Crystal record: Ac3H3BrCl2I3 (Cm)

This crystal was modelled from AcHBrI (R3m) by replacing 66.7% of the Br by Cl in an ordered pattern.

The geometry is from r2SCAN+D3(BJ) (our DFT code, 590 eV cutoff) under symmetry constraints. Values from the hybrid HSE06+D3(BJ) (our DFT code) and rVV10 (our DFT code) follow a separate relaxation.

Computing times, on virtual CPUs of a shared AMD EPYC server
Method | k-points | One run
r2SCAN+D3(BJ) (our DFT code) | 4×4×4 | 2.4 min on 1 CPU
rVV10 (our DFT code) | 4×4×4 | 66 s on 2 CPUs
LAK (VASP) | 4×4×4 | not given
HSE06+D3(BJ) (our DFT code) | 2×2×2 | 54 s on 2 CPUs
One run is the wall time to compute the 12-atom cell from scratch, at fixed geometry with those k-points, plus any analysis of its bands, orbitals and charges, which differs between methods. Semilocal runs correct the energies, forces and stresses of HSE06+D3(BJ) (our DFT code) for a coarse k-mesh, and a single run's time leaves them out.

Spin-orbit coupling is left out of the properties listed below, though the crystal holds Ac and I. The formation energy's elemental references include the Br2 molecule and the I2 molecule. HSE06+D3(BJ) (our DFT code): In tests on layered crystals, this functional made a layer's own lattice about 1% too small, and put the layers about 3% too close. The HSE06+D3(BJ) k-mesh is coarse, which can put its gap about 0.05 eV off.

The crystal is monoclinic (Cm). Its primitive cell in POSCAR format:
Ac3H3BrCl2I3
1.0
0.0001 7.4842 -0.0023
6.4817 3.7422 -0.0047
-2.1567 -1.2452 -7.2874
H Cl Br I Ac
3 2 1 3 3
Direct
0.6667 0.0005 0.998
0.9989 0.3323 0.997
0.3344 0.6646 0.997
0.9998 0.5856 0.7558
0.3335 0.9187 0.7558
0.6667 0.2432 0.7281
0.6667 0.4355 0.3033
0.0016 0.767 0.3066
0.3318 0.1019 0.3066
0.002 0.9955 0.9927
0.3313 0.3308 0.9927
0.6667 0.6665 0.9929

Band gap (eV): r2SCAN+D3(BJ) gives 4.34, HSE06+D3(BJ) gives 4.77, rVV10 gives 3.63
Formation energy (eV/atom): r2SCAN+D3(BJ) gives −1.928, rVV10 gives −1.777
Volume per atom (Å³): r2SCAN+D3(BJ) gives 29.47, HSE06+D3(BJ) gives 27.79, rVV10 gives 29.34
Bulk modulus (GPa): HSE06+D3(BJ) gives 27, rVV10 gives 25

In r2SCAN+D3(BJ) the gap is indirect; the valence edge is mainly I p; the conduction edge is mainly Ac d.

At 0 K, r2SCAN+D3(BJ) finds no imaginary vibration at the zone centre.